Triclinic BaAuO4 from first principles

This crystal was modelled from BaCuO4 (P-1) by replacing Cu by Au.

Method
Our DFT code relaxed the cell in HSE06, with our DFT code's soft PAW datasets, plane waves to 420 eV, Gaussian smearing of 0.02 eV, and energies, forces and stresses corrected to twice the k-points along each axis by r2SCAN's change. That geometry also served for LAK (VASP) and TASK (VASP). A copy was also relaxed with r2SCAN (our DFT code).

Computing times, on virtual CPUs of a shared AMD EPYC server
Method | k-points | One run
HSE06 (our DFT code) | 3×3×3 | 62 s on 1 CPU
r2SCAN (our DFT code) | 5×4×4 | 62 s on 1 CPU
LAK (VASP) | 5×4×4 | not given
TASK (VASP) | 5×4×4 | not given
DD-r2SCANH (VASP) | 3×3×3 | not given
One run is the wall time to compute the 12-atom cell from scratch, at fixed geometry with those k-points, plus any analysis of its bands, orbitals and charges, which differs between methods. One run of DD-r2SCANH (VASP) leaves out the run for its permittivity. Semilocal runs correct the energies, forces and stresses of HSE06 (our DFT code) for a coarse k-mesh, and a single run's time leaves them out.

TASK is a meta-GGA for band gaps, whose exchange depends strongly on the kinetic energy density, with LDA correlation. The HSE06 k-mesh is coarse, which can put its gap about 0.05 eV off.

Structure
The crystal is triclinic, P-1 (No. 2), with a = 4.881 Å, b = 6.046 Å, c = 6.737 Å, α = 79.2°, β = 88.6°, γ = 86.7°. Its sites are O 2i (0.074, 0.707, 0.504), 2i (0.265, 0.097, 0.821), 2i (0.316, 0.587, 0.097), 2i (0.515, 0.462, 0.187); Au 2i (0.196, 0.400, 0.666); Ba 2i (0.229, 0.064, 0.218). Ba has 8 O at 2.62 to 3.16 Å; Au has 4 O at 1.95 to 2.04 Å.

Stability
At 0 K, HSE06 finds no imaginary vibration at the zone centre.

Properties
Property | Method and value
Band gap (eV) | HSE06 gives 2.24, r2SCAN gives 0.84, LAK gives 1.11, TASK gives 1.16
Formation energy (eV/atom) | HSE06 gives −0.887, r2SCAN gives −1.098
Volume per atom (Å³) | HSE06 gives 16.24, r2SCAN gives 15.95
Highest TO phonon at Γ (cm⁻¹) | HSE06 gives 1261, r2SCAN gives 1177

In HSE06 the gap is indirect. The machine-learned potential SevenNet-l3i5+D3(BJ) has no result, as it relaxes the parent to another structure.